Relaxed structures: BaBiBS4

In BaBiBS4, every B atom was replaced by Al or P. Each began in the structure of BaBiBS4, and the atoms and the lattice relaxed within its symmetry.

BaBiBS4 (C2/m), relaxed in r2SCAN (VASP):
{"group": "C2/m", "cell": {"a": 15.14, "b": 6.267, "c": 7.671, "beta": 101.27}, "sites": [["B", "4i", 0.1041, 0, 0.6558], ["Ba", "4i", 0.1807, 0, 0.1906], ["Bi", "4i", 0.0479, 0.5, 0.7582], ["S", "4i", 0.0348, 0, 0.8201], ["S", "4i", 0.16, 0.5, 0.0459], ["S", "8j", 0.1394, 0.2477, 0.5707]]}

BaBiBS4 (C2/m), relaxed in PBEsol (GPAW):
{"group": "C2/m", "cell": {"a": 14.554, "b": 6.181, "c": 7.524, "beta": 100.72}, "sites": [["B", "4i", 0.1018, 0, 0.6474], ["Ba", "4i", 0.1852, 0, 0.1937], ["Bi", "4i", 0.033, 0.5, 0.7558], ["S", "4i", 0.0331, 0, 0.8223], ["S", "4i", 0.1497, 0.5, 0.0539], ["S", "8j", 0.1362, 0.2535, 0.561]]}

BaBiAlS4 (C2/m), unstable to distortion according to a learned potential, relaxed in PBEsol (GPAW):
{"group": "C2/m", "cell": {"a": 15.51, "b": 6.688, "c": 8.117, "beta": 112.74}, "sites": [["Al", "4i", 0.1624, 0, 0.7483], ["Ba", "4i", 0.1602, 0, 0.2466], ["Bi", "4i", 0.072, 0.5, 0.741], ["S", "4i", 0.0517, 0, 0.8501], ["S", "4i", 0.1807, 0.5, 0.0743], ["S", "8j", 0.147, 0.268, 0.5731]]}

BaBiPS4 (C2/m), unstable to distortion according to a learned potential, relaxed in PBEsol (GPAW):
{"group": "C2/m", "cell": {"a": 14.222, "b": 6.446, "c": 7.787, "beta": 101.45}, "sites": [["Ba", "4i", 0.1931, 0, 0.1905], ["Bi", "4i", 0.0092, 0.5, 0.7662], ["P", "4i", 0.0709, 0, 0.5926], ["S", "4i", 0.0315, 0, 0.8338], ["S", "4i", 0.142, 0.5, 0.0644], ["S", "8j", 0.1364, 0.2602, 0.5286]]}

BaBiPS4 (C2/m), held on the lattice of BaBiBS4, relaxed in r2SCAN (VASP):
{"group": "C2/m", "cell": {"a": 15.13, "b": 6.268, "c": 7.67, "beta": 101.28}, "sites": [["Ba", "4i", 0.1944, 0, 0.2087], ["Bi", "4i", 0.049, 0.5, 0.8441], ["P", "4i", 0.0699, 0, 0.5826], ["S", "4i", 0.0409, 0, 0.8352], ["S", "4i", 0.1886, 0.5, 0.0806], ["S", "8j", 0.1282, 0.2651, 0.5212]]}

BaBiPS4 (C2/m), held on the lattice of BaBiBS4, relaxed in PBEsol (GPAW):
{"group": "C2/m", "cell": {"a": 14.552, "b": 6.183, "c": 7.522, "beta": 100.71}, "sites": [["Ba", "4i", 0.194, 0, 0.2029], ["Bi", "4i", 0.0463, 0.5, 0.8356], ["P", "4i", 0.0712, 0, 0.5849], ["S", "4i", 0.0377, 0, 0.8415], ["S", "4i", 0.1875, 0.5, 0.0901], ["S", "8j", 0.1305, 0.2729, 0.5209]]}
